Hexagonal NbRu5 from first principles

NbRu5 was modelled from WRu5 (P-62m) by replacing W by Nb.

How was it computed?
Our DFT code relaxed the cell in r2SCAN, with our DFT code's soft PAW datasets, plane waves to 500 eV, Gaussian smearing of 0.1 eV. A copy was also relaxed with the hybrid HSE06 (our DFT code), PBEsol (our DFT code) and the machine-learned potential PET-OMAD-S.

Computing times, on virtual CPUs of a shared AMD EPYC server
Method | k-points | One run
r2SCAN (our DFT code) | 9×9×9 | 87 s on 1 CPU
PBEsol (our DFT code) | 9×9×9 | 40 s on 1 CPU
OFR2 (VASP) | 9×9×9 | not given
r2SCAN+rVV10 (our DFT code) | 9×9×9 | 41 s on 1 CPU
HSE06 (our DFT code) | 7×7×7 | 1.9 min on 4 CPUs
PET-OMAD-S | n/a | under 1 s on 1 CPU
One run is the wall time to compute the 6-atom cell from scratch, at fixed geometry with those k-points, plus any analysis of its bands, orbitals and charges, which differs between methods.

HSE06 tends to make a metal's bands too wide and its moments too large, so a GGA is often nearer to measurement. The density of states is a broadened average over interpolated bands, and can be 20% or more from the value at the Fermi level itself.

Where are the atoms?
Hexagonal, P-62m (No. 189), with a = 4.760 Å, c = 4.340 Å
Ru 2c (1/3, 2/3, 0), 3g (0, 0.6524, 1/2)
Nb 1a (0, 0, 0)

What is known of its stability?
At 0 K, r2SCAN finds no imaginary vibration at the zone centre.

What does the calculation predict?
Formation energy (eV/atom): r2SCAN gives −0.080, HSE06 gives −0.109, PBEsol gives −0.068, PET-OMAD-S gives −0.050
Volume per atom (Å³): r2SCAN gives 14.19, HSE06 gives 13.92, PBEsol gives 13.98, PET-OMAD-S gives 13.95
Bulk modulus (GPa): HSE06 gives 316, PBEsol gives 307, PET-OMAD-S gives 285
Density of states at E_F (states/eV per atom): r2SCAN gives 0.98, HSE06 gives 0.78, PBEsol gives 0.99
Shear modulus (GPa): HSE06 gives 165, PBEsol gives 166, PET-OMAD-S gives 131
Debye temperature from elasticity (K): HSE06 gives 513, PBEsol gives 515, PET-OMAD-S gives 458
Highest phonon at Γ (cm⁻¹): r2SCAN gives 227, HSE06 gives 234, PBEsol gives 233, PET-OMAD-S gives 228

It has no band gap in r2SCAN, and the states at the Fermi level are mainly Ru d. It has none in HSE06 either.